Computed properties of Mg3HgGe2Se8 (C2)

This crystal was built from Hg2GeSe4 (I-4) by replacing 75% of the Hg by Mg in an ordered pattern.

Structure relaxed by PBE in the program VASP. Relaxed separately: the machine-learned potential PET-OMat-S.

Computing times, on virtual CPUs of a shared server
Method | k-points | One run
PBE (VASP) | 4×4×3 | 3.8 min on 2 CPUs
PET-OMat-S | n/a | under 1 s on 1 CPU
One run is the wall time to compute the 14-atom cell from scratch, at fixed geometry with those k-points, plus any analysis of its bands, orbitals and charges, which differs between methods.

Spin-orbit coupling is left out of the properties listed below, though the crystal holds Hg.

Property | Method and value
Band gap (eV) | PBE gives 0.94
Formation energy (eV/atom) | PBE gives −0.652, PET-OMat-S gives −0.651
Volume per atom (Å³) | PBE gives 27.26, PET-OMat-S gives 27.28
Bulk modulus (GPa) | PET-OMat-S gives 28
Harmonic-mean electron mass (m_e) | PBE gives 0.136

In PBE the gap is nearly direct in this ordered cell; the valence edge is mainly Se p; the conduction edge is mainly Se p, Hg s and Se s.

At 0 K, PET-OMat-S finds no imaginary vibration at the zone centre.

Monoclinic, C2 (No. 5), with a = 8.155 Å, b = 11.472 Å, c = 8.159 Å, β = 90.0°
Ge 2b (0, 0.9980, 1/2), 2a (0, 0.5020, 0)
Se 4c (0.273, 0.3657, 0.474), 4c (0.231, 0.3717, 0.017), 4c (0.021, 0.1271, 0.268), 4c (0.478, 0.1355, 0.226)
Mg 4c (0.247, 0.2501, 0.748), 2a (0, 0.9988, 0)
Hg 2b (0, 0.5012, 1/2)

Mg has 4 Se at 2.60 to 2.64 Å; Hg has 4 Se at 2.72 Å; Ge has 4 Se at 2.41 Å.